Relaxed structures: SrMg2V2O8

In SrMg2V2O8, every V atom was replaced by P, Nb or Ta. Each began in the structure of SrMg2V2O8, and the atoms and the lattice relaxed within its symmetry.

SrMg2V2O8 (R3m), unstable to distortion according to a learned potential, relaxed in r2SCAN-L (VASP):
{"group": "R3m", "cell": {"a": 5.638, "c": 17.674}, "sites": [["Mg", "3a", 0, 0, 0.0046], ["Mg", "3a", 0, 0, 0.8215], ["O", "3a", 0, 0, 0.3074], ["O", "3a", 0, 0, 0.7016], ["O", "9b", 0.0125, 0.5062, 0.7532], ["O", "9b", 0.17, 0.3401, 0.5717], ["Sr", "3a", 0, 0, 0.185], ["V", "3a", 0, 0, 0.3989], ["V", "3a", 0, 0, 0.6062]]}

SrMg2P2O8 (R3m), unstable to distortion according to a learned potential, relaxed in PBEsol (Quantum ESPRESSO):
{"group": "R3m", "cell": {"a": 5.218, "c": 18.184}, "sites": [["Mg", "3a", 0, 0, 0.7915], ["Mg", "3a", 0, 0, 0.9964], ["O", "3a", 0, 0, 0.319], ["O", "3a", 0, 0, 0.6858], ["O", "9b", 0.0071, 0.5036, 0.2405], ["O", "9b", 0.1708, 0.3417, 0.0948], ["P", "3a", 0, 0, 0.401], ["P", "3a", 0, 0, 0.602], ["Sr", "3a", 0, 0, 0.1983]]}

SrMg2P2O8 (R3m), unstable to distortion according to a learned potential, relaxed in r2SCAN (VASP):
{"group": "R3m", "cell": {"a": 5.231, "c": 18.3}, "sites": [["Mg", "3a", 0, 0, 0.7892], ["Mg", "3a", 0, 0, 0.9946], ["O", "3a", 0, 0, 0.3197], ["O", "3a", 0, 0, 0.6856], ["O", "9b", 0.0093, 0.5047, 0.2418], ["O", "9b", 0.172, 0.344, 0.0945], ["P", "3a", 0, 0, 0.4009], ["P", "3a", 0, 0, 0.6028], ["Sr", "3a", 0, 0, 0.1983]]}

SrMg2P2O8 (R3m), unstable to distortion according to a learned potential, relaxed in r2SCAN-L (VASP):
{"group": "R3m", "cell": {"a": 5.236, "c": 18.27}, "sites": [["Mg", "3a", 0, 0, 0.005], ["Mg", "3a", 0, 0, 0.2101], ["O", "3a", 0, 0, 0.314], ["O", "3a", 0, 0, 0.6807], ["O", "9b", 0.0091, 0.5046, 0.2389], ["O", "9b", 0.1705, 0.341, 0.0918], ["P", "3a", 0, 0, 0.3972], ["P", "3a", 0, 0, 0.5992], ["Sr", "3a", 0, 0, 0.8018]]}

SrMg2Nb2O8 (R3m), unstable to distortion according to a learned potential, relaxed in PBEsol (Quantum ESPRESSO):
{"group": "R3m", "cell": {"a": 5.914, "c": 17.674}, "sites": [["Mg", "3a", 0, 0, 0.1685], ["Mg", "3a", 0, 0, 0.9958], ["Nb", "3a", 0, 0, 0.3886], ["Nb", "3a", 0, 0, 0.6022], ["O", "3a", 0, 0, 0.2858], ["O", "3a", 0, 0, 0.7008], ["O", "9b", 0.0116, 0.5058, 0.7605], ["O", "9b", 0.1785, 0.3569, 0.5845], ["Sr", "3a", 0, 0, 0.8231]]}

SrMg2Nb2O8 (R3m), unstable to distortion according to a learned potential, relaxed in r2SCAN (VASP):
{"group": "R3m", "cell": {"a": 5.943, "c": 17.698}, "sites": [["Mg", "3a", 0, 0, 0.0047], ["Mg", "3a", 0, 0, 0.8335], ["Nb", "3a", 0, 0, 0.3974], ["Nb", "3a", 0, 0, 0.6125], ["O", "3a", 0, 0, 0.2989], ["O", "3a", 0, 0, 0.7154], ["O", "9b", 0.0232, 0.5116, 0.7472], ["O", "9b", 0.172, 0.3439, 0.5733], ["Sr", "3a", 0, 0, 0.1762]]}

SrMg2Nb2O8 (R3m), unstable to distortion according to a learned potential, relaxed in r2SCAN-L (VASP):
{"group": "R3m", "cell": {"a": 5.945, "c": 17.68}, "sites": [["Mg", "3a", 0, 0, 0.1663], ["Mg", "3a", 0, 0, 0.9957], ["Nb", "3a", 0, 0, 0.3872], ["Nb", "3a", 0, 0, 0.6025], ["O", "3a", 0, 0, 0.2839], ["O", "3a", 0, 0, 0.7013], ["O", "9b", 0.0115, 0.5058, 0.76], ["O", "9b", 0.1787, 0.3575, 0.5864], ["Sr", "3a", 0, 0, 0.824]]}

SrMg2Ta2O8 (R3m), unstable to distortion according to a learned potential, relaxed in PBEsol (Quantum ESPRESSO):
{"group": "R3m", "cell": {"a": 5.914, "c": 17.672}, "sites": [["Mg", "3a", 0, 0, 0.0045], ["Mg", "3a", 0, 0, 0.8314], ["O", "3a", 0, 0, 0.2988], ["O", "3a", 0, 0, 0.7146], ["O", "9b", 0.0233, 0.5117, 0.7488], ["O", "9b", 0.1721, 0.3441, 0.5728], ["Sr", "3a", 0, 0, 0.1768], ["Ta", "3a", 0, 0, 0.3979], ["Ta", "3a", 0, 0, 0.6113]]}

SrMg2Ta2O8 (R3m), unstable to distortion according to a learned potential, relaxed in r2SCAN (VASP):
{"group": "R3m", "cell": {"a": 5.953, "c": 17.716}, "sites": [["Mg", "3a", 0, 0, 0.0049], ["Mg", "3a", 0, 0, 0.8337], ["O", "3a", 0, 0, 0.2981], ["O", "3a", 0, 0, 0.7163], ["O", "9b", 0.0235, 0.5117, 0.7471], ["O", "9b", 0.1718, 0.3436, 0.5733], ["Sr", "3a", 0, 0, 0.1759], ["Ta", "3a", 0, 0, 0.3973], ["Ta", "3a", 0, 0, 0.6126]]}

SrMg2Ta2O8 (R3m), unstable to distortion according to a learned potential, relaxed in r2SCAN-L (VASP):
{"group": "R3m", "cell": {"a": 5.955, "c": 17.698}, "sites": [["Mg", "3a", 0, 0, 0.0047], ["Mg", "3a", 0, 0, 0.8339], ["O", "3a", 0, 0, 0.298], ["O", "3a", 0, 0, 0.717], ["O", "9b", 0.0246, 0.5123, 0.7468], ["O", "9b", 0.1722, 0.3445, 0.5733], ["Sr", "3a", 0, 0, 0.1758], ["Ta", "3a", 0, 0, 0.3976], ["Ta", "3a", 0, 0, 0.6128]]}

SrMg2Ta2O8 (R3m), held on the lattice of SrMg2V2O8, relaxed in HSE06 (VASP):
{"group": "R3m", "cell": {"a": 5.638, "c": 17.642}, "sites": [["Mg", "3a", 0, 0, 0.1735], ["Mg", "3a", 0, 0, 0.9966], ["O", "3a", 0, 0, 0.286], ["O", "3a", 0, 0, 0.6984], ["O", "9b", 0.0176, 0.5088, 0.7637], ["O", "9b", 0.1837, 0.3674, 0.5826], ["Sr", "3a", 0, 0, 0.8183], ["Ta", "3a", 0, 0, 0.3891], ["Ta", "3a", 0, 0, 0.5993]]}

SrMg2Ta2O8 (R3m), held on the lattice of SrMg2V2O8, relaxed in PBEsol (Quantum ESPRESSO):
{"group": "R3m", "cell": {"a": 5.592, "c": 17.675}, "sites": [["Mg", "3a", 0, 0, 0.1762], ["Mg", "3a", 0, 0, 0.9969], ["O", "3a", 0, 0, 0.2879], ["O", "3a", 0, 0, 0.6973], ["O", "9b", 0.0199, 0.5099, 0.7647], ["O", "9b", 0.1844, 0.3689, 0.5807], ["Sr", "3a", 0, 0, 0.8166], ["Ta", "3a", 0, 0, 0.3907], ["Ta", "3a", 0, 0, 0.5984]]}

SrMg2Ta2O8 (R3m), held on the lattice of SrMg2V2O8, relaxed in r2SCAN (VASP):
{"group": "R3m", "cell": {"a": 5.631, "c": 17.706}, "sites": [["Mg", "3a", 0, 0, 0.0032], ["Mg", "3a", 0, 0, 0.826], ["O", "3a", 0, 0, 0.3021], ["O", "3a", 0, 0, 0.714], ["O", "9b", 0.0357, 0.5179, 0.7508], ["O", "9b", 0.1762, 0.3524, 0.5693], ["Sr", "3a", 0, 0, 0.1823], ["Ta", "3a", 0, 0, 0.4012], ["Ta", "3a", 0, 0, 0.6107]]}

SrMg2Ta2O8 (R3m), held on the lattice of SrMg2V2O8, relaxed in r2SCAN-L (VASP):
{"group": "R3m", "cell": {"a": 5.638, "c": 17.674}, "sites": [["Mg", "3a", 0, 0, 0.0024], ["Mg", "3a", 0, 0, 0.8267], ["O", "3a", 0, 0, 0.3018], ["O", "3a", 0, 0, 0.7149], ["O", "9b", 0.0368, 0.5184, 0.7503], ["O", "9b", 0.1766, 0.3531, 0.5695], ["Sr", "3a", 0, 0, 0.1819], ["Ta", "3a", 0, 0, 0.4014], ["Ta", "3a", 0, 0, 0.6112]]}
